ScBiMn2O6 (R3)

ScBiMn2O6 was built from ScBiFe2O6 (R3; itself made from BiFeO3 by substitution) by replacing Fe by Mn.

How was it computed?
VASP relaxed the cell in PBE, with PBE PAW potentials (O, Sc_sv, Mn_pv, Bi_d), a 520 eV cutoff, Gaussian smearing of 0.1 eV. A copy was also relaxed with the machine-learned potential PET-OMat-S.

Computing times, on virtual CPUs of a shared server
Method | k-points | One run
PBE (VASP) | 7×7×7 | 2.8 min on 6 CPUs
PET-OMat-S | n/a | under 1 s on 1 CPU
One run is the wall time to compute the 10-atom cell from scratch, at fixed geometry with those k-points, plus any analysis of its bands, orbitals and charges, which differs between methods.

Spin-orbit coupling is left out of the properties listed below, though the crystal holds Bi. The formation energy's elemental references include antiferromagnetic fcc Mn. Bulk ScBiMn2O6 was computed with one antiparallel order, which can lower its symmetry. At its relaxed geometry under PBE, the parallel order ends within 15 meV per magnetic atom, so the true order is left open.

What does the calculation predict?
Property | PBE | PET-OMat-S
Band gap (eV) | 0.80 | n/a
Formation energy (eV/atom) | −1.979 | n/a
Spin moment per atom (μB) | 0.20 | n/a
Volume per atom (Å³) | 11.88 | 12.21
Bulk modulus (GPa) | n/a | 126

In PBE the valence edge is mainly Mn d and O p; the conduction edge is mainly Mn d.

What is known of its stability?
At 0 K, PET-OMat-S finds no imaginary vibration in a supercell of 80 atoms.

Where are the atoms?
The crystal is trigonal, R3 (No. 146, hexagonal axes), with a = 5.371 Å, c = 14.272 Å. Its sites are O 9b (0.3308, 0.2462, 0.1129), 9b (0.0519, 0.3671, 0.2903); Sc 3a (0, 0, 0.0114); Mn 3a (0, 0, 0.2268), 3a (0, 0, 0.7109); Bi 3a (0, 0, 0.4951). Sc has 6 O at 2.13 to 2.16 Å; Mn has 6 O at 1.90 to 2.28 Å; Bi has 6 O at 2.36 to 2.41 Å.